Crystal record: GaBP2 (P3m1)

The starting structure is that of GaN (P6_3mc), with N replaced by P and half of the Ga replaced by B in one ordered arrangement.

Structure relaxed by PBEsol in the program ABINIT. Also run on that structure: G0W0@PBEsol (VASP) and rSCAN (VASP). Relaxed separately: the machine-learned potential PET-OMat-S.

Computing times, on virtual CPUs of a shared server
Method | k-points | One run
PBEsol (ABINIT) | 9×9×5 | 2 min on 1 CPU
rSCAN (VASP) | 9×9×5 | not given
G0W0@PBEsol (VASP) | 4×4×2 | not given
PET-OMat-S | n/a | under 1 s on 1 CPU
One run is the wall time to compute the 4-atom cell from scratch, at fixed geometry with those k-points, plus any analysis of its bands, orbitals and charges, which differs between methods.

The G0W0@PBEsol k-mesh misses a band edge, which was reached by a step of 0.18 eV along the PBEsol bands. The formation energy's elemental references include orthorhombic P. In rSCAN, the conduction edge lies off the points of symmetry and was only roughly located, which at times puts the electron mass 10% or more off.

Trigonal, P3m1 (No. 156), with a = 3.492 Å, c = 5.914 Å
B 1c (2/3, 1/3, 0.996)
P 1a (0, 0, 0.099), 1c (2/3, 1/3, 0.662)
Ga 1a (0, 0, 0.493)

Ga has 4 P at 2.25 to 2.34 Å; B has 4 P at 1.98 to 2.11 Å.

Band gap (eV): PBEsol gives 0.25, G0W0@PBEsol gives 0.98, rSCAN gives 0.54
Formation energy (eV/atom): PBEsol gives −0.152, PET-OMat-S gives −0.140
Volume per atom (Å³): PBEsol gives 15.61, PET-OMat-S gives 16.01
Bulk modulus (GPa): PET-OMat-S gives 102
Harmonic-mean electron mass (m_e): rSCAN gives 0.316
Harmonic-mean hole mass (m_e): rSCAN gives 0.32
Highest TO phonon at Γ (cm⁻¹): PET-OMat-S gives 687

At 0 K, PBEsol in the program VASP finds no imaginary vibration at the zone centre.